Al5N2P2Bi (I-4m2)

Al5N2P2Bi was built from In5N2P2Sb (I-4m2; itself made from InP by substitution) by replacing In by Al, then replacing Sb by Bi.

Method
r2SCAN: meta-GGA DFT (VASP), gave the structure
PBEsol: plane-wave DFT (VASP), relaxed for itself
PET-OMat-S: machine-learned potential, relaxed for itself

Computing times, on virtual CPUs of a shared Intel Xeon server
Method | k-points | One run
r2SCAN (VASP) | 8×8×8 | 5.8 min on 1 CPU
PBEsol (VASP) | 8×8×8 | 3.1 min on 1 CPU
revTPSS (VASP) | 8×8×8 | 7.4 min on 1 CPU
HSE06 (VASP) | 8×8×8 | 54 min on 16 CPUs
PET-OMat-S | n/a | under 1 s on 1 CPU
One run is the wall time to compute the 10-atom cell from scratch, at fixed geometry with those k-points, plus any analysis of its bands, orbitals and charges, which differs between methods. HSE06 (VASP) takes its exact exchange from every second k-point along each axis.

A machine-learned potential finds that this structure, once disturbed, distorts and gains at least 16 meV per atom. The formation energy's elemental references include orthorhombic P. The density of states is a broadened average over interpolated bands, and can be 20% or more from the value at the Fermi level itself.

Structure
data_Al5N2P2Bi
_symmetry_space_group_name_H-M 'I-4m2'
_symmetry_Int_Tables_number 119
_cell_length_a 3.542
_cell_length_b 3.542
_cell_length_c 27.67
_cell_angle_alpha 90
_cell_angle_beta 90
_cell_angle_gamma 90
loop_
_atom_site_label
_atom_site_fract_x
_atom_site_fract_y
_atom_site_fract_z
N1 0.5 0 0.1405
P1 0 0.5 0.053
Al1 0 0 0.1068
Al2 0 0 0.3319
Al3 0 0 0.5
Bi1 0 0.5 0.25

Properties
Property | r2SCAN | PBEsol | PET-OMat-S
Formation energy (eV/atom) | −0.578 | −0.488 | −0.486
Volume per atom (Å³) | 17.35 | 17.38 | 17.75
Bulk modulus (GPa) | n/a | n/a | 85
Density of states at E_F (states/eV per atom) | 0.25 | 0.28 | n/a

It has no band gap in r2SCAN. It has none in HSE06 either. With 11×11×11 k-points in place of 8×8×8, r2SCAN gives a density of states at E_F of 0.20 states/eV per atom.

Stability
At 0 K, PET-OMat-S finds it unstable, with imaginary vibration in a supercell of 40 atoms (down to 180i cm⁻¹).